Relaxed structures: Sn8C7Ge

Biaxial strain was applied to Sn8C7Ge in the (0001) plane. Positive strain is tensile. Indices refer to the conventional cell of the ordered crystal (P3m1). The atoms and the rest of the lattice relaxed, so that the only stress is the imposed one.

Sn8C7Ge (P3m1), -0.8% biaxial strain in the (0001) plane, relaxed in rev-vdW-DF2 (VASP):
{"group": "P3m1", "cell": {"a": 3.604, "c": 24.737}, "sites": [["C", "1a", 0, 0, 0.08], ["C", "1a", 0, 0, 0.607], ["C", "1b", "1/3", "2/3", 0.7252], ["C", "1b", "1/3", "2/3", 0.9617], ["C", "1c", "2/3", "1/3", 0.1987], ["C", "1c", "2/3", "1/3", 0.4888], ["C", "1c", "2/3", "1/3", 0.8437], ["Ge", "1b", "1/3", "2/3", 0.337], ["Sn", "1a", 0, 0, 0.5182], ["Sn", "1a", 0, 0, 0.9909], ["Sn", "1b", "1/3", "2/3", 0.228], ["Sn", "1b", "1/3", "2/3", 0.6365], ["Sn", "1b", "1/3", "2/3", 0.8728], ["Sn", "1c", "2/3", "1/3", 0.1091], ["Sn", "1c", "2/3", "1/3", 0.3995], ["Sn", "1c", "2/3", "1/3", 0.7547]]}

Sn8C7Ge (P3m1), +0.8% biaxial strain in the (0001) plane, relaxed in rev-vdW-DF2 (VASP):
{"group": "P3m1", "cell": {"a": 3.662, "c": 24.49}, "sites": [["C", "1a", 0, 0, 0.0814], ["C", "1a", 0, 0, 0.6063], ["C", "1b", "1/3", "2/3", 0.725], ["C", "1b", "1/3", "2/3", 0.9626], ["C", "1c", "2/3", "1/3", 0.2006], ["C", "1c", "2/3", "1/3", 0.4876], ["C", "1c", "2/3", "1/3", 0.8441], ["Ge", "1b", "1/3", "2/3", 0.3384], ["Sn", "1a", 0, 0, 0.5165], ["Sn", "1a", 0, 0, 0.9912], ["Sn", "1b", "1/3", "2/3", 0.2289], ["Sn", "1b", "1/3", "2/3", 0.6353], ["Sn", "1b", "1/3", "2/3", 0.8727], ["Sn", "1c", "2/3", "1/3", 0.1098], ["Sn", "1c", "2/3", "1/3", 0.3976], ["Sn", "1c", "2/3", "1/3", 0.754]]}

Sn8C7Ge (P3m1), +1.6% biaxial strain in the (0001) plane, relaxed in rev-vdW-DF2 (VASP):
{"group": "P3m1", "cell": {"a": 3.692, "c": 24.349}, "sites": [["C", "1a", 0, 0, 0.0823], ["C", "1a", 0, 0, 0.6057], ["C", "1b", "1/3", "2/3", 0.7248], ["C", "1b", "1/3", "2/3", 0.9632], ["C", "1c", "2/3", "1/3", 0.2017], ["C", "1c", "2/3", "1/3", 0.4867], ["C", "1c", "2/3", "1/3", 0.8443], ["Ge", "1b", "1/3", "2/3", 0.3391], ["Sn", "1a", 0, 0, 0.5155], ["Sn", "1a", 0, 0, 0.9915], ["Sn", "1b", "1/3", "2/3", 0.2296], ["Sn", "1b", "1/3", "2/3", 0.6345], ["Sn", "1b", "1/3", "2/3", 0.8726], ["Sn", "1c", "2/3", "1/3", 0.1104], ["Sn", "1c", "2/3", "1/3", 0.3964], ["Sn", "1c", "2/3", "1/3", 0.7536]]}

Sn8C7Ge (P3m1), +1.6% biaxial strain in the (0001) plane, other dimensions held, relaxed in rev-vdW-DF2 (VASP):
{"group": "P3m1", "cell": {"a": 3.692, "c": 24.573}, "sites": [["C", "1a", 0, 0, 0.0815], ["C", "1a", 0, 0, 0.6063], ["C", "1b", "1/3", "2/3", 0.725], ["C", "1b", "1/3", "2/3", 0.9627], ["C", "1c", "2/3", "1/3", 0.2006], ["C", "1c", "2/3", "1/3", 0.4876], ["C", "1c", "2/3", "1/3", 0.8441], ["Ge", "1b", "1/3", "2/3", 0.3389], ["Sn", "1a", 0, 0, 0.5165], ["Sn", "1a", 0, 0, 0.9911], ["Sn", "1b", "1/3", "2/3", 0.2288], ["Sn", "1b", "1/3", "2/3", 0.6352], ["Sn", "1b", "1/3", "2/3", 0.8726], ["Sn", "1c", "2/3", "1/3", 0.1097], ["Sn", "1c", "2/3", "1/3", 0.3976], ["Sn", "1c", "2/3", "1/3", 0.7539]]}
